Crystal record: Ag4Cl2IBr (Aem2)

This crystal was built from Ag2ClBr (I-42d) by replacing 50% of the Br by I in an ordered pattern, then rearranging the Cl and I atoms into a pattern of space group Aem2.

Method
VASP relaxed the cell in HSE06, with PBE PAW potentials (Cl, Br, Ag, I_GW), a 450 eV cutoff, Gaussian smearing of 0.02 eV, 25% exact exchange screened at 0.2 1/Å, and energies, forces and stresses corrected to twice the k-points along each axis by r2SCAN's change. That geometry also served for G0W0@HSE06 (VASP).

Computing times, on virtual CPUs of a shared Intel Xeon server
Method | k-points | One run
HSE06 (VASP) | 2×2×2 | 5.8 min on 12 CPUs
r2SCAN (VASP) | 4×4×3 | 4 min on 4 CPUs
MVS (VASP) | 4×4×3 | 7.7 min on 2 CPUs
r2SCAN0 (VASP) | 2×2×2 | 4.8 min on 16 CPUs
G0W0@HSE06 (VASP) | 1×1×1 | 13 min on 12 CPUs
evGW0@PBEsol (VASP) | 1×1×1 | 8.9 min on 8 CPUs
One run is the wall time to compute the 16-atom cell from scratch, at fixed geometry with those k-points, plus any analysis of its bands, orbitals and charges, which differs between methods. Semilocal runs correct the energies, forces and stresses of HSE06 (VASP) for a coarse k-mesh, and a single run's time leaves them out.

The G0W0@HSE06 gap is rough, as its basis and k-mesh aren't fully converged. Spin-orbit coupling is left out of the properties listed below, though the crystal holds I. The formation energy's elemental references include the Br2 molecule and the I2 molecule. The HSE06 k-mesh is coarse, which can put its gap about 0.05 eV off.

Properties
Method | Band gap (eV) | Formation energy (eV/atom) | Volume per atom (Å³)
HSE06 | 2.38 | −0.559 | 30.47
G0W0@HSE06 | 2.84 | n/a | n/a

In HSE06 the gap is direct in this ordered cell; the valence edge is mainly I p and Ag d; the conduction edge is mainly Ag s. The self-consistent evGW0@PBEsol in the program VASP gives a band gap of 1.99 eV. PBEsol in the program VASP disagrees on the band gap, giving 0.93 eV. Local-orbital LDA in the program SIESTA disagrees on the band gap, giving 1.06 eV. The machine-learned potential PET-MAD-S 1.6 has no result, as it relaxes the crystal to another structure.

Structure
data_Ag4Cl2IBr
_symmetry_space_group_name_H-M 'Aem2'
_symmetry_Int_Tables_number 39
_cell_length_a 8.845
_cell_length_b 8.871
_cell_length_c 12.429
_cell_angle_alpha 90
_cell_angle_beta 90
_cell_angle_gamma 90
loop_
_atom_site_label
_atom_site_fract_x
_atom_site_fract_y
_atom_site_fract_z
Cl1 0 0 0.4991
I1 0.5 0 0.0013
Cl2 0.2369 0.25 0.2499
Br1 0.2366 0.25 0.75
Ag1 0.0063 0.25 0.1128
Ag2 0.4932 0.25 0.1433
Ag3 0.2391 0.0069 0.3718